Tetragonal Cu5Zn4Sn from first principles

Cu5Zn4Sn was derived from Cu5Zn4In (P4/mmm) by replacing In by Sn.

We optimised the atoms and lattice with plane-wave r2SCAN in our DFT code, keeping the symmetry. For comparison we relaxed it with PBEsol (our DFT code) and the machine-learned potential PET-OMAD-S.

Computing times, on virtual CPUs of a shared AMD EPYC server
Method | k-points | One run
r2SCAN (our DFT code) | 10×10×2 | 64 s on 1 CPU
r2SCAN (VASP) | 10×10×2 | not given
PBEsol (our DFT code) | 10×10×2 | 48 s on 1 CPU
r2SCAN+SOC (our DFT code) | 10×10×2 | 82 s on 2 CPUs
HSE06 (our DFT code) | 10×10×2 | 2.1 min on 6 CPUs
HISS (our DFT code) | 10×10×2 | 75 s on 6 CPUs
PET-OMAD-S | n/a | under 1 s on 1 CPU
One run is the wall time to compute the 10-atom cell from scratch, at fixed geometry with those k-points, plus any analysis of its bands, orbitals and charges, which differs between methods.

A machine-learned potential finds that this structure, once disturbed, distorts and gains at least 11 meV per atom. The density of states is a broadened average over interpolated bands, and can be 20% or more from the value at the Fermi level itself.

Tetragonal, P4/mmm (No. 123), with a = 3.012 Å, c = 14.971 Å
Cu 1a (0, 0, 0), 2g (0, 0, 0.1870), 2g (0, 0, 0.3703)
Zn 2h (1/2, 1/2, 0.0926), 2h (1/2, 1/2, 0.2773)
Sn 1d (1/2, 1/2, 1/2)

At 0 K, PET-OMAD-S finds almost no stiffness against one strain.

Property | Method and value
Formation energy (eV/atom) | r2SCAN gives −0.005, PBEsol gives −0.026, PET-OMAD-S gives −0.036
Volume per atom (Å³) | r2SCAN gives 13.58, PBEsol gives 13.41, PET-OMAD-S gives 13.41
Density of states at E_F (states/eV per atom) | r2SCAN gives 0.26, PBEsol gives 0.27
Highest phonon at Γ (cm⁻¹) | PBEsol gives 204, PET-OMAD-S gives 199

It has no band gap in r2SCAN. It has none in HSE06 or HISS either.